Relaxed structures: MgAg

Hydrostatic pressure was applied to MgAg. The atoms and the lattice relaxed at each pressure.

MgAg (Pm-3m), at 2.5 GPa, relaxed in PBEsol (VASP):
{"group": "Pm-3m", "cell": {"a": 3.249}, "sites": [["Ag", "1a", 0, 0, 0], ["Mg", "1b", 0.5, 0.5, 0.5]]}

MgAg (Pm-3m), at 2.5 GPa, relaxed in LDA (ABINIT):
{"group": "Pm-3m", "cell": {"a": 3.207}, "sites": [["Ag", "1a", 0, 0, 0], ["Mg", "1b", 0.5, 0.5, 0.5]]}

MgAg (Pm-3m), at 2.5 GPa, relaxed in r2SCAN (VASP):
{"group": "Pm-3m", "cell": {"a": 3.264}, "sites": [["Ag", "1a", 0, 0, 0], ["Mg", "1b", 0.5, 0.5, 0.5]]}

MgAg (Pm-3m), at 5 GPa, relaxed in PBEsol (VASP):
{"group": "Pm-3m", "cell": {"a": 3.219}, "sites": [["Ag", "1a", 0, 0, 0], ["Mg", "1b", 0.5, 0.5, 0.5]]}

MgAg (Pm-3m), at 5 GPa, relaxed in LDA (ABINIT):
{"group": "Pm-3m", "cell": {"a": 3.18}, "sites": [["Ag", "1a", 0, 0, 0], ["Mg", "1b", 0.5, 0.5, 0.5]]}

MgAg (Pm-3m), at 5 GPa, relaxed in r2SCAN (VASP):
{"group": "Pm-3m", "cell": {"a": 3.233}, "sites": [["Ag", "1a", 0, 0, 0], ["Mg", "1b", 0.5, 0.5, 0.5]]}

MgAg (Pm-3m), at 10 GPa, relaxed in PBEsol (VASP):
{"group": "Pm-3m", "cell": {"a": 3.168}, "sites": [["Ag", "1a", 0, 0, 0], ["Mg", "1b", 0.5, 0.5, 0.5]]}

MgAg (Pm-3m), at 10 GPa, relaxed in LDA (ABINIT):
{"group": "Pm-3m", "cell": {"a": 3.134}, "sites": [["Ag", "1a", 0, 0, 0], ["Mg", "1b", 0.5, 0.5, 0.5]]}

MgAg (Pm-3m), at 10 GPa, relaxed in r2SCAN (VASP):
{"group": "Pm-3m", "cell": {"a": 3.182}, "sites": [["Ag", "1a", 0, 0, 0], ["Mg", "1b", 0.5, 0.5, 0.5]]}
